Relaxed structures: WMoSe3Te

Sheets with different numbers of (001) layers were taken from layered WMoSe3Te, stacked as in the bulk. Indices refer to the conventional cell of the ordered crystal (P2/m). Each sheet stands free in vacuum, and its atoms and in-plane lattice relaxed.

A sheet of WMoSe3Te (P2/m), 1 layer, relaxed in PBE+D3(BJ) (VASP):
6
Lattice="3.343 0 0 0 5.7719 0 0 0 16.56" pbc="T T F"
Se 0 1.93 6.535
Se 1.671 4.801 6.496
W 1.671 0.934 8.167
Mo 0 3.875 8.177
Se 1.671 4.809 9.84
Te 0 1.932 10.067

A sheet of WMoSe3Te (P2/m), 2 layers, relaxed in PBE+D3(BJ) (VASP):
12
Lattice="3.34 0 0 0 5.7649 0 0 0 23.0801" pbc="T T F"
Se 0 1.916 6.517
Se 1.67 4.778 6.481
W 1.67 0.92 8.147
Mo 0 3.855 8.164
Se 1.67 4.793 9.825
Te 0 1.908 10.051
Te 0 4.069 13.029
Se 1.67 1.184 13.255
Mo 0 2.122 14.916
W 1.67 5.057 14.933
Se 1.67 1.199 16.599
Se 0 4.061 16.563
